Crystal record: Cd5S4Se (R-3m)

The starting structure is that of CdS (Fm-3m), with 1/5 of the S replaced by Se in one ordered arrangement.

Method
r2SCAN: meta-GGA DFT (our DFT code), gave the structure
HSE06: hybrid DFT (our DFT code), at the r2SCAN geometry
PBEsol: plane-wave DFT (our DFT code), relaxed for itself
MACE-MPA-0: machine-learned potential, relaxed for itself

Computing times, on virtual CPUs of a shared AMD EPYC server
Method | k-points | One run
r2SCAN (our DFT code) | 9×9×9 | 2.6 min on 1 CPU
r2SCAN (VASP) | 9×9×9 | not given
PBEsol (our DFT code) | 9×9×9 | 1.8 min on 1 CPU
TM (VASP) | 9×9×9 | not given
r2SCAN+D4 (our DFT code) | 9×9×9 | 85 s on 1 CPU
HSE06 (our DFT code) | 9×9×9 | 76 s on 16 CPUs
MACE-MPA-0 | n/a | under 1 s on 1 CPU
One run is the wall time to compute the 10-atom cell from scratch, at fixed geometry with those k-points, plus any analysis of its bands, orbitals and charges, which differs between methods.

The formation energy's elemental references include the S8 molecule. The density of states is a broadened average over interpolated bands, and can be 20% or more from the value at the Fermi level itself.

Structure
data_Cd5S4Se
_symmetry_space_group_name_H-M 'R-3m'
_symmetry_Int_Tables_number 166
_cell_length_a 3.889
_cell_length_b 3.889
_cell_length_c 47.633
_cell_angle_alpha 90
_cell_angle_beta 90
_cell_angle_gamma 120
loop_
_atom_site_label
_atom_site_fract_x
_atom_site_fract_y
_atom_site_fract_z
S1 0 0 0.3005
S2 0 0 0.0984
Se1 0 0 0.5
Cd1 0 0 0
Cd2 0 0 0.3989
Cd3 0 0 0.202

Properties
Property | Method and value
Band gap (eV) | r2SCAN gives 0.31, HSE06 gives 0.71, PBEsol gives 0.00
Formation energy (eV/atom) | r2SCAN gives −0.724, PBEsol gives −0.539, MACE-MPA-0 gives −0.502
Volume per atom (Å³) | r2SCAN gives 20.80, PBEsol gives 20.16, MACE-MPA-0 gives 21.41
Bulk modulus (GPa) | PBEsol gives 81, MACE-MPA-0 gives 68
Density of states at E_F (states/eV per atom) | PBEsol gives 0.11
Shear modulus (GPa) | PBEsol gives 36, MACE-MPA-0 gives 29
Debye temperature from elasticity (K) | PBEsol gives 292, MACE-MPA-0 gives 266

In r2SCAN the gap is indirect; the valence edge is mainly Se p; the conduction edge is mainly Cd s.

Stability
At 0 K, PBEsol finds no imaginary vibration at the zone centre.